Relaxed structures: GaAl2AsSb2

Films of GaAl2AsSb2 with (100) faces were cut to different thicknesses. Each has the bulk's composition, and bare surfaces. Indices refer to the conventional cell of the ordered crystal (Imm2). The in-plane lattice was held at the bulk's, and all atoms relaxed.

The (100) surface of GaAl2AsSb2 (Imm2), 4.2 Å film, relaxed in PBEsol (GPAW):
12
Lattice="12.704 0 0 0 5.9779 0 0 0 15.1235" pbc="T T F"
Sb 4.201 4.228 6.14
Sb 8.503 4.228 6.14
As 0 4.248 6.411
Ga 6.352 3.152 7.217
Al 2.035 3.281 7.354
Al 10.669 3.281 7.354
Al 4.317 0.292 7.77
Al 8.387 0.292 7.77
Ga 0 0.163 7.907
As 6.352 1.259 8.713
Sb 2.151 1.239 8.983
Sb 10.553 1.239 8.983

The (100) surface of GaAl2AsSb2 (Imm2), 6.4 Å film, relaxed in PBEsol (GPAW):
18
Lattice="12.704 0 0 0 5.9779 0 0 0 17.2469" pbc="T T F"
Sb 4.249 4.514 6.212
Sb 8.455 4.514 6.212
As 0 4.518 6.332
Al 2.009 3.292 6.948
Al 10.695 3.292 6.948
Ga 6.352 3.12 6.968
Sb 2.095 1.235 8.623
Sb 10.609 1.235 8.623
As 6.352 1.267 8.623
Ga 0 5.543 8.623
Al 4.347 5.734 8.623
Al 8.357 5.734 8.623
Ga 6.352 3.12 10.279
Al 2.009 3.292 10.299
Al 10.695 3.292 10.299
As 0 4.518 10.915
Sb 4.249 4.514 11.035
Sb 8.455 4.514 11.035

The (100) surface of GaAl2AsSb2 (Imm2), 8.5 Å film, relaxed in PBEsol (GPAW):
24
Lattice="12.704 0 0 0 5.9779 0 0 0 19.3704" pbc="T T F"
Sb 4.245 4.487 6.153
Sb 8.459 4.487 6.153
As 0 4.558 6.358
Ga 6.352 3.195 7.077
Al 2.006 3.371 7.056
Al 10.698 3.371 7.056
Al 4.335 5.854 8.45
Al 8.369 5.854 8.45
Ga 0 5.681 8.573
Sb 2.1 1.328 8.709
As 6.352 1.32 8.678
Sb 10.604 1.328 8.709
As 0 4.309 10.693
Sb 4.252 4.317 10.661
Sb 8.452 4.317 10.661
Ga 6.352 2.692 10.798
Al 2.017 2.865 10.921
Al 10.687 2.865 10.921
Ga 0 0.206 12.294
Al 4.346 0.382 12.314
Al 8.358 0.382 12.314
As 6.352 1.569 13.012
Sb 2.107 1.498 13.218
Sb 10.597 1.498 13.218
